Computed properties of CuSn5 (Cmmm)

This crystal was derived from AgSn5 (Cmmm) by replacing Ag by Cu.

PBEsol: plane-wave DFT (our DFT code), gave the structure
PET-OMat-S: machine-learned potential, relaxed for itself
r2SCAN: meta-GGA DFT (our DFT code), relaxed for itself
BEEF-vdW: plane-wave DFT (VASP), relaxed for itself

Computing times, on virtual CPUs of a shared AMD EPYC server
Method | k-points | One run
PBEsol (our DFT code) | 9×9×10 | 71 s on 1 CPU
BEEF-vdW (VASP) | 9×9×10 | not given
r2SCAN (our DFT code) | 9×9×10 | 74 s on 1 CPU
PET-OMat-S | n/a | under 1 s on 1 CPU
One run is the wall time to compute the 6-atom cell from scratch, at fixed geometry with those k-points, plus any analysis of its bands, orbitals and charges, which differs between methods.

The cell's proportions changed by 33% as it relaxed. A machine-learned potential finds that this structure, once disturbed, distorts and gains at least 31 meV per atom. BEEF-vdW is a GGA with nonlocal correlation for dispersion forces, fitted with surface chemistry in mind. The density of states is a broadened average over interpolated bands, and can be 20% or more from the value at the Fermi level itself.

The crystal is orthorhombic (Cmmm). Its primitive cell in POSCAR format:
CuSn5
1.0
2.6903 -7.9141 0
2.6903 7.9141 0
0 0 3.3291
Cu Sn
1 5
Direct
0 0 0
0.5 0.5 0.5
0.6853 0.3147 0
0.3147 0.6853 0
0.8669 0.1331 0.5
0.1331 0.8669 0.5

Property | PBEsol | PET-OMat-S | r2SCAN | BEEF-vdW
Formation energy (eV/atom) | 0.065 | 0.090 | 0.271 | 0.119
Volume per atom (Å³) | 23.63 | 25.12 | 24.30 | 25.76
Bulk modulus (GPa) | n/a | 51 | n/a | n/a
Density of states at E_F (states/eV per atom) | 0.49 | n/a | 0.47 | 0.52
Highest phonon at Γ (cm⁻¹) | 169 | 161 | 166 | n/a

It has no band gap in PBEsol, and the states at the Fermi level are mainly Sn p. The hybrid HSE06 in our DFT code has no result, as it relaxes the crystal to another structure.

At 0 K, PBEsol finds it unstable, with imaginary vibration at the zone centre (down to 52i cm⁻¹). In PBEsol it is unstable against its elements.